Relaxed structures: LaY2AlO6

In LaY2AlO6, one La atom in 4 was replaced by Ca, Sc or Lu. All runs used one cell of 40 atoms, in which the atoms and the lattice relaxed.

LaY2AlO6 (Pmn21), relaxed in PBEsol (VASP):
{"group": "Pmn2_1", "cell": {"a": 8.836, "b": 5.569, "c": 5.554}, "sites": [["Al", "2a", 0, 0.7581, 0.4795], ["La", "2a", 0, 0.3049, 0.9407], ["O", "2a", 0, 0.0941, 0.4479], ["O", "2a", 0, 0.6686, 0.1662], ["O", "4b", 0.146, 0.5871, 0.6527], ["O", "4b", 0.206, 0.1031, 0.8446], ["Y", "4b", 0.2448, 0.2393, 0.4856]]}

Ca substituting for La in LaY2AlO6 (Pmn21), 1 in 4, spin-polarized, relaxed in r2SCAN (VASP):
40
Lattice="0 5.5475 5.5476 0 -5.6197 5.62 8.8264 0 0" pbc="T T T"
O 1.832 -0.554 0.885
O 6.994 -0.554 0.885
Y 2.148 -1.36 2.892
Y 6.678 -1.36 2.892
Al 0 1.344 2.863
O 0 -0.488 2.978
La 4.413 1.723 3.109
O 2.684 0.501 3.683
O 6.143 0.501 3.683
O 0 1.84 4.605
O 0 -3.662 4.669
O 3.1 3.246 4.71
O 5.726 3.246 4.71
O 3.257 -2.282 4.792
O 5.569 -2.282 4.792
Y 2.147 1.254 5.617
Y 6.679 1.254 5.617
Y 2.287 -4.271 5.692
Y 6.539 -4.271 5.692
Al 4.413 4.16 5.678
Al 4.413 -1.26 5.813
O 4.413 -5.139 5.948
La 0 3.906 5.886
O 4.413 0.57 6.015
Ca 0 -1.896 6.108
O 1.864 -0.727 6.353
O 6.962 -0.727 6.353
O 4.413 3.649 7.408
O 4.413 -1.789 7.522
O 1.292 2.236 7.509
O 7.535 2.236 7.509
O 1.318 -3.37 7.587
O 7.508 -3.37 7.587
Y 2.131 -1.386 8.429
Y 6.695 -1.386 8.429
La 4.413 1.507 8.448
Al 0 1.349 8.506
O 0 -0.507 8.651
O 2.602 0.53 9.233
O 6.225 0.53 9.233

Ca substituting for La in LaY2AlO6 (Pmn21), 1 in 4, spin-polarized, relaxed in PBEsol (VASP):
40
Lattice="0 5.5245 5.4983 0 -5.6044 5.5782 8.7632 0 0" pbc="T T T"
O 1.852 -0.569 0.868
O 6.911 -0.569 0.868
O 4.382 -1.87 1.872
Y 2.144 -1.356 2.88
Y 6.62 -1.356 2.88
O 0 -0.518 2.933
Al 0 1.325 2.856
La 4.382 1.713 3.074
O 2.644 0.516 3.652
O 6.119 0.516 3.652
O 0 1.81 4.606
O 0 -3.692 4.673
O 3.205 -2.298 4.744
O 5.558 -2.298 4.744
O 3.079 3.219 4.653
O 5.684 3.219 4.653
Y 2.238 -4.257 5.645
Y 6.525 -4.257 5.645
Y 2.157 1.255 5.593
Y 6.606 1.255 5.593
Al 4.382 4.163 5.63
O 4.382 -5.088 5.845
Al 4.382 -1.266 5.757
La 0 3.869 5.862
O 4.382 0.583 5.981
Ca 0 -1.883 6.065
O 1.875 -0.747 6.28
O 6.888 -0.747 6.28
O 1.28 2.247 7.443
O 7.483 2.247 7.443
O 1.311 -3.355 7.526
O 7.452 -3.355 7.526
O 4.382 -1.788 7.48
Y 2.133 -1.395 8.361
Y 6.63 -1.395 8.361
Al 0 1.32 8.441
O 0 -0.542 8.523
La 4.382 1.536 8.464
O 2.536 0.54 9.13
O 6.227 0.54 9.13

Sc substituting for La in LaY2AlO6 (Pmn21), 1 in 4, relaxed in r2SCAN (VASP):
40
Lattice="0 5.4974 5.4843 0 -5.5331 5.52 9.0471 0 0" pbc="T T T"
O 1.889 -0.546 0.848
O 7.158 -0.546 0.848
O 4.524 -1.811 1.847
Al 0 1.346 2.823
Y 2.108 -1.347 2.891
Y 6.939 -1.347 2.891
O 0 -0.455 2.868
La 4.524 1.625 3.181
O 2.61 0.58 3.588
O 6.437 0.58 3.588
O 0 1.87 4.537
O 0 -3.339 4.576
O 3.239 -2.275 4.648
O 5.808 -2.275 4.648
O 3.207 3.197 4.662
O 5.84 3.197 4.662
Y 2.415 -4.187 5.602
Y 6.632 -4.187 5.602
Al 4.524 -1.404 5.589
Y 2.154 1.209 5.581
Y 6.893 1.209 5.581
Al 4.524 4.117 5.603
O 4.524 -5.048 5.758
O 4.524 0.424 5.808
La 0 3.942 5.787
Sc 0 -1.974 6.118
O 1.54 -0.711 6.306
O 7.507 -0.711 6.306
O 4.524 -1.936 7.308
O 1.257 -3.236 7.386
O 7.79 -3.236 7.386
O 1.285 2.235 7.402
O 7.762 2.235 7.402
Y 2.18 -1.343 8.346
Y 6.867 -1.343 8.346
Al 0 1.388 8.414
La 4.524 1.668 8.469
O 0 -0.447 8.81
O 2.669 0.569 9.053
O 6.378 0.569 9.053

Sc substituting for La in LaY2AlO6 (Pmn21), 1 in 4, relaxed in PBEsol (VASP):
40
Lattice="0 5.4947 5.4653 0 -5.5282 5.4988 8.9118 0 0" pbc="T T T"
O 1.89 -0.559 0.828
O 7.021 -0.559 0.828
O 4.456 -1.779 1.869
O 0 -0.488 2.834
Al 0 1.325 2.824
Y 2.105 -1.34 2.861
Y 6.807 -1.34 2.861
La 4.456 1.643 3.16
O 2.553 0.59 3.569
O 6.358 0.59 3.569
O 0 1.84 4.55
O 0 -3.384 4.596
O 3.179 -2.283 4.63
O 5.733 -2.283 4.63
O 3.15 3.183 4.641
O 5.762 3.183 4.641
Y 2.341 -4.182 5.566
Y 6.571 -4.182 5.566
Al 4.456 -1.39 5.579
Y 2.131 1.203 5.568
Y 6.781 1.203 5.568
Al 4.456 4.139 5.591
O 4.456 -5.005 5.706
O 4.456 0.451 5.778
La 0 3.911 5.772
Sc 0 -1.969 6.097
O 1.53 -0.712 6.29
O 7.382 -0.712 6.29
O 4.456 -1.888 7.318
O 1.251 -3.225 7.358
O 7.661 -3.225 7.358
O 1.275 2.25 7.368
O 7.637 2.25 7.368
Y 2.157 -1.342 8.319
Y 6.755 -1.342 8.319
Al 0 1.365 8.391
La 4.456 1.679 8.463
O 0 -0.488 8.786
O 2.595 0.588 9.003
O 6.317 0.588 9.003

Lu substituting for La in LaY2AlO6 (Pmn21), 1 in 4, relaxed in r2SCAN (VASP):
40
Lattice="0 5.524 5.5203 0 -5.5483 5.5446 9.0326 0 0" pbc="T T T"
O 1.862 -0.55 0.863
O 7.17 -0.55 0.863
O 4.516 -1.838 1.841
Y 2.115 -1.348 2.896
Y 6.918 -1.348 2.896
Al 0 1.353 2.856
O 0 -0.462 2.952
La 4.516 1.641 3.171
O 2.63 0.573 3.608
O 6.403 0.573 3.608
O 0 -3.434 4.569
O 0 1.879 4.567
O 3.23 -2.285 4.678
O 5.803 -2.285 4.678
O 3.205 3.227 4.688
O 5.827 3.227 4.688
Y 2.405 -4.212 5.635
Y 6.628 -4.212 5.635
Al 4.516 -1.391 5.62
Y 2.201 1.25 5.605
Y 6.831 1.25 5.605
Al 4.516 4.138 5.637
O 4.516 -5.07 5.816
O 4.516 0.446 5.827
La 0 3.93 5.813
Lu 0 -1.921 6.102
O 1.655 -0.654 6.362
O 7.378 -0.654 6.362
O 4.516 -1.917 7.345
O 1.273 -3.251 7.443
O 7.76 -3.251 7.443
O 1.292 2.252 7.437
O 7.741 2.252 7.437
Y 2.204 -1.33 8.385
Y 6.829 -1.33 8.385
Al 0 1.38 8.427
La 4.516 1.689 8.545
O 0 -0.469 8.77
O 2.675 0.573 9.133
O 6.358 0.573 9.133

Lu substituting for La in LaY2AlO6 (Pmn21), 1 in 4, relaxed in PBEsol (VASP):
40
Lattice="0 5.5229 5.5002 0 -5.5441 5.5214 8.8983 0 0" pbc="T T T"
O 1.862 -0.563 0.845
O 7.036 -0.563 0.845
O 4.449 -1.805 1.865
Y 2.114 -1.341 2.869
Y 6.784 -1.341 2.869
O 0 -0.496 2.921
Al 0 1.333 2.853
La 4.449 1.663 3.154
O 2.574 0.584 3.589
O 6.325 0.584 3.589
O 0 -3.48 4.586
O 0 1.852 4.577
O 3.17 -2.293 4.658
O 5.728 -2.293 4.658
O 3.148 3.215 4.667
O 5.75 3.215 4.667
Y 2.336 -4.209 5.599
Y 6.563 -4.209 5.599
Al 4.449 -1.375 5.609
Y 2.172 1.248 5.587
Y 6.727 1.248 5.587
Al 4.449 4.16 5.625
O 4.449 -5.029 5.766
O 4.449 0.476 5.797
La 0 3.902 5.805
Lu 0 -1.917 6.067
O 1.642 -0.655 6.34
O 7.256 -0.655 6.34
O 1.266 -3.241 7.409
O 7.632 -3.241 7.409
O 4.449 -1.874 7.35
O 1.282 2.268 7.404
O 7.616 2.268 7.404
Y 2.175 -1.329 8.355
Y 6.724 -1.329 8.355
Al 0 1.359 8.402
La 4.449 1.698 8.53
O 0 -0.506 8.741
O 2.605 0.59 9.081
O 6.293 0.59 9.081
